Relaxed structures: Sb2Se3

In Sb2Se3, every Se atom was replaced by S or Te. Each began in the structure of Sb2Se3, and the atoms and the lattice relaxed within its symmetry.

Sb2Se3 (P21/m), relaxed in PBEsol (VASP):
{"group": "P2_1/m", "cell": {"a": 6.825, "b": 3.986, "c": 10.537, "beta": 97.88}, "sites": [["Sb", "2e", 0.1517, 0.75, 0.1356], ["Sb", "2e", 0.2563, 0.75, 0.4996], ["Se", "2e", 0.0532, 0.25, 0.3203], ["Se", "2e", 0.2275, 0.25, 0.9565], ["Se", "2e", 0.4506, 0.25, 0.6539]]}

Sb2Se3 (P21/m), relaxed in r2SCAN+rVV10 (our DFT code) (doubtful: it relaxed to a cell whose proportions differ from the given one's by over 8%):
{"group": "P2_1/m", "cell": {"a": 6.323, "b": 3.999, "c": 11.262, "beta": 97.07}, "sites": [["Sb", "2e", 0.1794, 0.75, 0.1253], ["Sb", "2e", 0.2372, 0.75, 0.4714], ["Se", "2e", 0.0669, 0.25, 0.296], ["Se", "2e", 0.228, 0.25, 0.9495], ["Se", "2e", 0.4118, 0.25, 0.63]]}

Sb2Se3 (P21/m), relaxed in HISS (our DFT code):
{"group": "P2_1/m", "cell": {"a": 6.665, "b": 3.993, "c": 11.097, "beta": 97.05}, "sites": [["Sb", "2e", 0.1667, 0.75, 0.1268], ["Sb", "2e", 0.2497, 0.75, 0.4768], ["Se", "2e", 0.0733, 0.25, 0.3028], ["Se", "2e", 0.2115, 0.25, 0.9495], ["Se", "2e", 0.4268, 0.25, 0.6312]]}

Sb2Se3 (P21/m), relaxed in LDA (CP2K):
{"group": "P2_1/m", "cell": {"a": 6.783, "b": 3.971, "c": 10.419, "beta": 97.25}, "sites": [["Sb", "2e", 0.153, 0.75, 0.1349], ["Sb", "2e", 0.2581, 0.75, 0.5027], ["Se", "2e", 0.0549, 0.25, 0.322], ["Se", "2e", 0.2288, 0.25, 0.954], ["Se", "2e", 0.4489, 0.25, 0.6572]]}

Sb2S3 (P21/m), unstable to distortion according to a learned potential, relaxed in HSE06 (our DFT code):
{"group": "P2_1/m", "cell": {"a": 6.325, "b": 3.851, "c": 10.983, "beta": 98.83}, "sites": [["S", "2e", 0.0906, 0.25, 0.2923], ["S", "2e", 0.203, 0.25, 0.951], ["S", "2e", 0.4196, 0.25, 0.6189], ["Sb", "2e", 0.1828, 0.75, 0.1223], ["Sb", "2e", 0.2419, 0.75, 0.4649]]}

Sb2S3 (P21/m), unstable to distortion according to a learned potential, relaxed in PBEsol (VASP):
{"group": "P2_1/m", "cell": {"a": 5.963, "b": 3.83, "c": 10.781, "beta": 97.45}, "sites": [["S", "2e", 0.0782, 0.25, 0.2924], ["S", "2e", 0.2207, 0.25, 0.9485], ["S", "2e", 0.4091, 0.25, 0.6249], ["Sb", "2e", 0.1936, 0.75, 0.1234], ["Sb", "2e", 0.23, 0.75, 0.4689]]}

Sb2S3 (P21/m), unstable to distortion according to a learned potential, relaxed in r2SCAN (our DFT code):
{"group": "P2_1/m", "cell": {"a": 6.198, "b": 3.865, "c": 11.061, "beta": 98.17}, "sites": [["S", "2e", 0.0897, 0.25, 0.2901], ["S", "2e", 0.2087, 0.25, 0.9497], ["S", "2e", 0.4103, 0.25, 0.6181], ["Sb", "2e", 0.1875, 0.75, 0.121], ["Sb", "2e", 0.2379, 0.75, 0.4625]]}

Sb2S3 (P21/m), unstable to distortion according to a learned potential, relaxed in HISS (our DFT code):
{"group": "P2_1/m", "cell": {"a": 6.174, "b": 3.837, "c": 11.09, "beta": 99.4}, "sites": [["S", "2e", 0.0931, 0.25, 0.2878], ["S", "2e", 0.2037, 0.25, 0.9526], ["S", "2e", 0.4132, 0.25, 0.6138], ["Sb", "2e", 0.1896, 0.75, 0.1212], ["Sb", "2e", 0.2367, 0.75, 0.4593]]}

Sb2S3 (P21/m), unstable to distortion according to a learned potential, relaxed in LDA (CP2K):
{"group": "P2_1/m", "cell": {"a": 5.932, "b": 3.819, "c": 10.593, "beta": 95.94}, "sites": [["S", "2e", 0.078, 0.25, 0.295], ["S", "2e", 0.2215, 0.25, 0.9433], ["S", "2e", 0.4076, 0.25, 0.6299], ["Sb", "2e", 0.1956, 0.75, 0.122], ["Sb", "2e", 0.2333, 0.75, 0.4747]]}

Sb2Te3 (P21/m), relaxed in PBEsol (VASP):
{"group": "P2_1/m", "cell": {"a": 7.344, "b": 4.214, "c": 11.033, "beta": 101.17}, "sites": [["Sb", "2e", 0.1391, 0.75, 0.1416], ["Sb", "2e", 0.2627, 0.75, 0.5004], ["Te", "2e", 0.0324, 0.25, 0.3274], ["Te", "2e", 0.2537, 0.25, 0.9784], ["Te", "2e", 0.4663, 0.25, 0.6686]]}

Sb2Te3 (P21/m), relaxed in r2SCAN (our DFT code):
{"group": "P2_1/m", "cell": {"a": 7.526, "b": 4.275, "c": 11.336, "beta": 101.44}, "sites": [["Sb", "2e", 0.129, 0.75, 0.1432], ["Sb", "2e", 0.2639, 0.75, 0.5], ["Te", "2e", 0.0341, 0.25, 0.3282], ["Te", "2e", 0.2433, 0.25, 0.9836], ["Te", "2e", 0.4687, 0.25, 0.66]]}

Sb2Te3 (P21/m), relaxed in r2SCAN+rVV10 (our DFT code):
{"group": "P2_1/m", "cell": {"a": 7.402, "b": 4.241, "c": 11.193, "beta": 101.26}, "sites": [["Sb", "2e", 0.1338, 0.75, 0.1418], ["Sb", "2e", 0.2629, 0.75, 0.5001], ["Te", "2e", 0.0324, 0.25, 0.3271], ["Te", "2e", 0.2502, 0.25, 0.9809], ["Te", "2e", 0.4665, 0.25, 0.6644]]}

Sb2Te3 (P21/m), relaxed in HISS (our DFT code):
{"group": "P2_1/m", "cell": {"a": 7.43, "b": 4.251, "c": 11.342, "beta": 99.64}, "sites": [["Sb", "2e", 0.1343, 0.75, 0.1402], ["Sb", "2e", 0.2631, 0.75, 0.4963], ["Te", "2e", 0.0433, 0.25, 0.3232], ["Te", "2e", 0.232, 0.25, 0.9703], ["Te", "2e", 0.457, 0.25, 0.6525]]}

Sb2Te3 (P21/m), relaxed in LDA (CP2K):
{"group": "P2_1/m", "cell": {"a": 7.332, "b": 4.211, "c": 10.974, "beta": 100.68}, "sites": [["Sb", "2e", 0.1398, 0.75, 0.141], ["Sb", "2e", 0.2649, 0.75, 0.5022], ["Te", "2e", 0.0351, 0.25, 0.329], ["Te", "2e", 0.2524, 0.25, 0.9762], ["Te", "2e", 0.4645, 0.25, 0.67]]}

Sb2S3 (P21/m), held on the lattice of Sb2Se3, relaxed in HSE06 (our DFT code):
{"group": "P2_1/m", "cell": {"a": 6.947, "b": 4.008, "c": 10.865, "beta": 97.22}, "sites": [["S", "2e", 0.1252, 0.25, 0.2961], ["S", "2e", 0.179, 0.25, 0.9435], ["S", "2e", 0.422, 0.25, 0.6184], ["Sb", "2e", 0.1706, 0.75, 0.1163], ["Sb", "2e", 0.2677, 0.75, 0.4652]]}

Sb2S3 (P21/m), held on the lattice of Sb2Se3, relaxed in PBEsol (VASP):
{"group": "P2_1/m", "cell": {"a": 6.824, "b": 3.986, "c": 10.537, "beta": 97.88}, "sites": [["S", "2e", 0.0898, 0.25, 0.3123], ["S", "2e", 0.1977, 0.25, 0.9547], ["S", "2e", 0.4431, 0.25, 0.6316], ["Sb", "2e", 0.1575, 0.75, 0.1292], ["Sb", "2e", 0.2602, 0.75, 0.4847]]}

Sb2S3 (P21/m), held on the lattice of Sb2Se3, relaxed in r2SCAN (our DFT code):
{"group": "P2_1/m", "cell": {"a": 6.781, "b": 4.025, "c": 11.0, "beta": 96.56}, "sites": [["S", "2e", 0.1183, 0.25, 0.2953], ["S", "2e", 0.1874, 0.25, 0.9453], ["S", "2e", 0.4148, 0.25, 0.617], ["Sb", "2e", 0.171, 0.75, 0.1169], ["Sb", "2e", 0.2617, 0.75, 0.4645]]}

Sb2S3 (P21/m), held on the lattice of Sb2Se3, relaxed in HISS (our DFT code):
{"group": "P2_1/m", "cell": {"a": 6.678, "b": 3.993, "c": 11.087, "beta": 97.0}, "sites": [["S", "2e", 0.1298, 0.25, 0.2896], ["S", "2e", 0.1831, 0.25, 0.9455], ["S", "2e", 0.4092, 0.25, 0.6106], ["Sb", "2e", 0.1769, 0.75, 0.1141], ["Sb", "2e", 0.2608, 0.75, 0.4582]]}

Sb2S3 (P21/m), held on the lattice of Sb2Se3, relaxed in LDA (CP2K):
{"group": "P2_1/m", "cell": {"a": 6.784, "b": 3.971, "c": 10.416, "beta": 97.27}, "sites": [["S", "2e", 0.0794, 0.25, 0.3165], ["S", "2e", 0.2012, 0.25, 0.9543], ["S", "2e", 0.446, 0.25, 0.636], ["Sb", "2e", 0.1549, 0.75, 0.1312], ["Sb", "2e", 0.2594, 0.75, 0.4925]]}
